Computed properties of Ca3Mn2N4 (C2/m)

The starting structure is a calculated one from the Alexandria database (agm005652475). Relaxed with PBEsol (VASP) in place of PBEsol (Quantum ESPRESSO), this cell has proportions that differ by 2%, so its geometry is uncertain.

How was it computed?
Quantum ESPRESSO relaxed the cell in PBEsol, with GBRV 1.5 ultrasoft PBEsol pseudopotentials, cutoffs of 40 Ry for the orbitals and 320 Ry for the density, and Gaussian smearing of 0.1 eV. That geometry also served for r2SCAN (VASP).

Computing times, on virtual CPUs of a shared Intel Xeon server
Method | k-points | One run
PBEsol (Quantum ESPRESSO) | 10×10×10 | 7.5 min on 16 CPUs
r2SCAN (VASP) | 10×10×10 | not given
One run is the wall time to compute the 9-atom cell from scratch, at fixed geometry with those k-points, plus any analysis of its bands, orbitals and charges, which differs between methods.

The formation energy's elemental references include antiferromagnetic fcc Mn. The density of states is a broadened average over interpolated bands, and can be 20% or more from the value at the Fermi level itself. The spins were started parallel.

Where are the atoms?
The crystal is monoclinic (C2/m). Its primitive cell in JSON:
{"lattice_angstrom": [[0.0, -3.2904, 0.0], [-5.4418, 1.6452, -0.0884], [-0.2779, 1.6452, -6.46]], "species": ["N", "N", "N", "N", "Ca", "Ca", "Ca", "Mn", "Mn"], "fractional": [[0.8915, 0.136, 0.647], [0.1085, 0.864, 0.353], [0.7047, 0.2647, 0.1447], [0.2953, 0.7353, 0.8553], [0.0, 0.0, 0.0], [0.6094, 0.4498, 0.7691], [0.3906, 0.5502, 0.2309], [0.717, 0.0602, 0.3739], [0.283, 0.9398, 0.6261]]}

What does the calculation predict?
Method | Formation energy (eV/atom) | Spin moment per atom (μB) | Volume per atom (Å³) | Density of states within 0.4 eV of E_F (states/eV per atom)
PBEsol | −0.889 | 0.11 | 12.84 | 0.52
r2SCAN | n/a | 0.26 | n/a | 0.45

It has no band gap in PBEsol, and the states at the Fermi level are mainly Mn d.